BaSrIr2Ge6 (Amm2)

BaSrIr2Ge6 was modelled from BaIrGe3 (I4mm) by replacing 50% of the Ba by Sr in an ordered pattern.

Method
We optimised the atoms and lattice with plane-wave r2SCAN in our DFT code, keeping the symmetry. For comparison we relaxed it with the hybrid HSE06 (our DFT code), PBEsol (our DFT code) and the machine-learned potential PET-OMAD-S.

Computing times, on virtual CPUs of a shared AMD EPYC server
Method | k-points | One run
r2SCAN (our DFT code) | 6×6×5 | 2.3 min on 1 CPU
PBEsol (our DFT code) | 6×6×5 | 89 s on 1 CPU
TPSS (VASP) | 6×6×5 | not given
HSE06 (our DFT code) | 6×6×5 | 83 s on 8 CPUs
PET-OMAD-S | n/a | under 1 s on 1 CPU
One run is the wall time to compute the 10-atom cell from scratch, at fixed geometry with those k-points, plus any analysis of its bands, orbitals and charges, which differs between methods.

HSE06 tends to make a metal's bands too wide and its moments too large, so a GGA is often nearer to measurement. The density of states is a broadened average over interpolated bands, and can be 20% or more from the value at the Fermi level itself.

Properties
Property | r2SCAN | HSE06 | PBEsol | PET-OMAD-S
Formation energy (eV/atom) | −0.567 | −0.572 | −0.583 | −0.569
Volume per atom (Å³) | 20.78 | 20.62 | 20.33 | 20.34
Bulk modulus (GPa) | n/a | 93 | 94 | 88
Density of states within 0.4 eV of E_F (states/eV per atom) | 0.37 | 0.32 | 0.38 | n/a
Shear modulus (GPa) | n/a | 49 | 48 | 33
Debye temperature from elasticity (K) | n/a | 292 | 288 | 242

It has no band gap in r2SCAN, and the states at the Fermi level are mainly Ge p and Ir d. It has none in HSE06 either.

Stability
At 0 K, r2SCAN finds no imaginary vibration at the zone centre.

Structure
data_BaSrIr2Ge6
_symmetry_space_group_name_H-M 'Amm2'
_symmetry_Int_Tables_number 38
_cell_length_a 6.404
_cell_length_b 6.384
_cell_length_c 10.164
_cell_angle_alpha 90
_cell_angle_beta 90
_cell_angle_gamma 90
loop_
_atom_site_label
_atom_site_fract_x
_atom_site_fract_y
_atom_site_fract_z
Ge1 0 0 0.4121
Ge2 0.5 0 0.9103
Ge3 0.247 0.2471 0.2532
Sr1 0 0 0.9985
Ba1 0.5 0 0.5006
Ir1 0.5 0 0.1491
Ir2 0 0 0.6518